Relaxed structures: MoP2

Films of MoP2 with (100) faces were cut to different thicknesses. Each has the bulk's composition, and bare surfaces. The in-plane lattice was held at the bulk's, and all atoms relaxed.

The (100) surface of MoP2 (C2/m), 11.2 Å film, relaxed in PBE (Quantum ESPRESSO):
18
Lattice="3.1638 0 0 0 7.5097 0 0 0 22.6357" pbc="T T F"
P 1.582 2.819 6.627
P 0 7.088 6.801
Mo 0 4.612 6.996
Mo 1.582 0.814 8.268
P 1.582 5.818 8.384
P 0 2.858 8.684
P 0 0.506 10.182
P 1.582 5.056 10.503
Mo 1.582 2.561 10.639
Mo 0 6.23 11.997
P 0 3.734 12.132
P 1.582 0.775 12.453
P 1.582 5.933 13.952
P 0 2.972 14.252
Mo 0 0.467 14.368
Mo 1.582 4.179 15.64
P 1.582 1.703 15.834
P 0 5.972 16.009
